Relaxed structures: ZnGeAs2

Hydrostatic pressure was applied to ZnGeAs2. The atoms and the lattice relaxed at each pressure.

ZnGeAs2 (I-42d), relaxed in vdW-DF-C09 (SIESTA):
{"group": "I-42d", "cell": {"a": 5.729, "c": 11.322}, "sites": [["As", "8d", 0.2484, 0.75, 0.125], ["Ge", "4b", 0, 0, 0.5], ["Zn", "4a", 0, 0, 0]]}

ZnGeAs2 (I-42d), at 0.5 GPa, relaxed in HSE06 (VASP):
{"group": "I-42d", "cell": {"a": 5.681, "c": 11.183}, "sites": [["As", "8d", 0.2462, 0.75, 0.625], ["Ge", "4b", 0, 0, 0.5], ["Zn", "4a", 0, 0, 0]]}

ZnGeAs2 (I-42d), at 0.5 GPa, relaxed in r2SCAN (VASP):
{"group": "I-42d", "cell": {"a": 5.661, "c": 11.181}, "sites": [["As", "8d", 0.2492, 0.75, 0.625], ["Ge", "4b", 0, 0, 0.5], ["Zn", "4a", 0, 0, 0]]}

ZnGeAs2 (I-42d), at 0.5 GPa, relaxed in LDA (GPAW):
{"group": "I-42d", "cell": {"a": 5.583, "c": 11.066}, "sites": [["As", "8d", 0.2465, 0.75, 0.125], ["Ge", "4b", 0, 0, 0.5], ["Zn", "4a", 0, 0, 0]]}

ZnGeAs2 (I-42d), at 0.5 GPa, relaxed in vdW-DF-C09 (SIESTA):
{"group": "I-42d", "cell": {"a": 5.714, "c": 11.293}, "sites": [["As", "8d", 0.2482, 0.75, 0.125], ["Ge", "4b", 0, 0, 0.5], ["Zn", "4a", 0, 0, 0]]}

ZnGeAs2 (I-42d), at 1 GPa, relaxed in HSE06 (VASP):
{"group": "I-42d", "cell": {"a": 5.668, "c": 11.157}, "sites": [["As", "8d", 0.2464, 0.75, 0.625], ["Ge", "4b", 0, 0, 0.5], ["Zn", "4a", 0, 0, 0]]}

ZnGeAs2 (I-42d), at 1 GPa, relaxed in PBEsol (VASP):
{"group": "I-42d", "cell": {"a": 5.634, "c": 11.146}, "sites": [["As", "8d", 0.2485, 0.75, 0.125], ["Ge", "4b", 0, 0, 0.5], ["Zn", "4a", 0, 0, 0]]}

ZnGeAs2 (I-42d), at 1 GPa, relaxed in r2SCAN (VASP):
{"group": "I-42d", "cell": {"a": 5.648, "c": 11.156}, "sites": [["As", "8d", 0.2494, 0.75, 0.625], ["Ge", "4b", 0, 0, 0.5], ["Zn", "4a", 0, 0, 0]]}

ZnGeAs2 (I-42d), at 1 GPa, relaxed in LDA (GPAW):
{"group": "I-42d", "cell": {"a": 5.571, "c": 11.042}, "sites": [["As", "8d", 0.2464, 0.75, 0.125], ["Ge", "4b", 0, 0, 0.5], ["Zn", "4a", 0, 0, 0]]}

ZnGeAs2 (I-42d), at 1 GPa, relaxed in vdW-DF-C09 (SIESTA):
{"group": "I-42d", "cell": {"a": 5.699, "c": 11.267}, "sites": [["As", "8d", 0.2481, 0.75, 0.125], ["Ge", "4b", 0, 0, 0.5], ["Zn", "4a", 0, 0, 0]]}

ZnGeAs2 (I-42d), at 2 GPa, relaxed in HSE06 (VASP):
{"group": "I-42d", "cell": {"a": 5.643, "c": 11.108}, "sites": [["As", "8d", 0.2467, 0.75, 0.625], ["Ge", "4b", 0, 0, 0.5], ["Zn", "4a", 0, 0, 0]]}

ZnGeAs2 (I-42d), at 2 GPa, relaxed in PBEsol (VASP):
{"group": "I-42d", "cell": {"a": 5.609, "c": 11.097}, "sites": [["As", "8d", 0.2483, 0.75, 0.125], ["Ge", "4b", 0, 0, 0.5], ["Zn", "4a", 0, 0, 0]]}

ZnGeAs2 (I-42d), at 2 GPa, relaxed in LDA (GPAW):
{"group": "I-42d", "cell": {"a": 5.549, "c": 10.997}, "sites": [["As", "8d", 0.2461, 0.75, 0.125], ["Ge", "4b", 0, 0, 0.5], ["Zn", "4a", 0, 0, 0]]}

ZnGeAs2 (I-42d), at 2 GPa, relaxed in vdW-DF-C09 (SIESTA):
{"group": "I-42d", "cell": {"a": 5.675, "c": 11.214}, "sites": [["As", "8d", 0.2481, 0.75, 0.125], ["Ge", "4b", 0, 0, 0.5], ["Zn", "4a", 0, 0, 0]]}
